Relaxed structures: Te

Films of Te with (0001) faces were cut to different thicknesses. Each has the bulk's composition, and bare surfaces. The in-plane lattice was held at the bulk's, and all atoms relaxed.

The (0001) surface of Te (P3121), 6.0 Å film, relaxed in LDA:
3
Lattice="4.2782 0 0 -2.1391 3.705 0 0 0 16.982" pbc="T T F"
Te 2.852 0 6.772
Te -1.426 2.47 8.491
Te 0.713 1.235 10.21

The (0001) surface of Te (P3121), 10.0 Å film, relaxed in LDA:
5
Lattice="4.2782 0 0 -2.1391 3.705 0 0 0 20.964" pbc="T T F"
Te 0.896 3.647 6.879
Te 2.752 2.576 8.555
Te 0.734 1.271 10.482
Te 0.854 3.671 12.409
Te 2.71 2.6 14.085

The (0001) surface of Te (P3121), 13.9 Å film, relaxed in LDA (doubtful):
7
Lattice="4.2782 0 0 -2.1391 3.705 0 0 0 24.9459" pbc="T T F"
Te 0.89 3.278 6.867
Te 2.763 2.223 8.6
Te 0.659 0.857 10.482
Te 2.992 0 12.473
Te -1.48 2.848 14.464
Te 0.624 1.482 16.346
Te 3.029 0.427 18.078

The (0001) surface of Te (P3121), 17.9 Å film, relaxed in LDA:
9
Lattice="4.2782 0 0 -2.1391 3.705 0 0 0 28.9279" pbc="T T F"
Te 0.73 3.69 6.796
Te -1.418 2.476 8.551
Te 0.725 1.229 10.33
Te 2.846 0.009 12.65
Te -1.448 2.507 14.464
Te 0.709 1.244 16.278
Te 0.712 3.691 18.598
Te 2.843 2.466 20.376
Te 0.717 1.212 22.132
